Computed properties of CdCoTe2 (Cm)

This crystal was derived from CdMnTe2 (R3m; itself made from CdTe by substitution) by replacing Mn by Co.

Structure relaxed by PBEsol in the program VASP.

Computing times, on virtual CPUs of a shared server
Method | k-points | One run
PBEsol (VASP) | 8×5×5 | 3.2 min on 16 CPUs
One run is the wall time to compute the 8-atom cell from scratch, at fixed geometry with those k-points, plus any analysis of its bands, orbitals and charges, which differs between methods.

The density of states is a broadened average over interpolated bands, and can be 20% or more from the value at the Fermi level itself. Bulk CdCoTe2 was computed with one antiparallel order, which can lower its symmetry. At its relaxed geometry under PBEsol, the parallel order ends about 30 meV per magnetic atom higher, and no other order was tried.

Monoclinic, Cm (No. 8), with a = 7.284 Å, b = 4.297 Å, c = 7.482 Å, β = 107.9°
Co 2a (0.999, 0, 0.011)
Cd 2a (0.497, 0, 0.483)
Te 2a (0.892, 0, 0.664), 2a (0.362, 0, 0.092)

Property | PBEsol
Formation energy (eV/atom) | 0.031
Volume per atom (Å³) | 27.85
Density of states within 0.4 eV of E_F (states/eV per atom) | 0.86

It has no band gap in PBEsol, and the states at the Fermi level are mainly Co d.

The machine-learned potential PET-OMat-S relaxes the crystal into a higher symmetry, or very nearly so. In PBEsol it is unstable against its elements.